Computed properties of WMoRu2Co4 (Amm2)

The starting structure is that of WCo3 (P6_3/mmc), with 1/2 of the W replaced by Mo and 1/3 of the Co replaced by Ru in one ordered arrangement.

Method
PBEsol: plane-wave DFT (VASP), gave the structure
PET-OMat-S: machine-learned potential, relaxed for itself
r2SCAN: meta-GGA DFT (GPAW), at the PBEsol geometry
BLYP: plane-wave DFT (Quantum ESPRESSO), relaxed for itself

Computing times, on virtual CPUs of a shared server
Method | k-points | One run
PBEsol (VASP) | 9×9×9 | not given
BLYP (Quantum ESPRESSO) | 9×9×9 | 4.4 min on 8 CPUs
r2SCAN (GPAW) | 9×9×9 | not given
PET-OMat-S | n/a | under 1 s on 1 CPU
One run is the wall time to compute the 8-atom cell from scratch, at fixed geometry with those k-points, plus any analysis of its bands, orbitals and charges, which differs between methods.

The density of states is a broadened average over interpolated bands, and can be 20% or more from the value at the Fermi level itself. The properties listed below are for a state with no moment on Co.

Structure
{"space_group": "Amm2 (No. 38)", "abc_angstrom": [4.139, 5.182, 8.979], "angles": [90, 90, 90], "sites": [["Co", "4e", 0.5, 0.2517, 0.4202], ["Co", "4d", 0, 0.2472, 0.0792], ["Mo", "2a", 0, 0, 0.3376], ["Ru", "2a", 0, 0, 0.839], ["Ru", "2b", 0.5, 0, 0.162], ["W", "2b", 0.5, 0, 0.6627]]}

Properties
Method | Formation energy (eV/atom) | Volume per atom (Å³) | Bulk modulus (GPa) | Density of states at E_F (states/eV per atom)
PBEsol | −0.101 | 12.03 | n/a | 0.79
PET-OMat-S | −0.072 | 12.45 | 255 | n/a
r2SCAN | n/a | n/a | n/a | 0.70
BLYP | −0.069 | 12.92 | n/a | 0.88

It has no band gap in PBEsol, and the states at the Fermi level are mainly Co d and Ru d.

Stability
At 0 K, PET-OMat-S finds no imaginary vibration in a supercell of 64 atoms.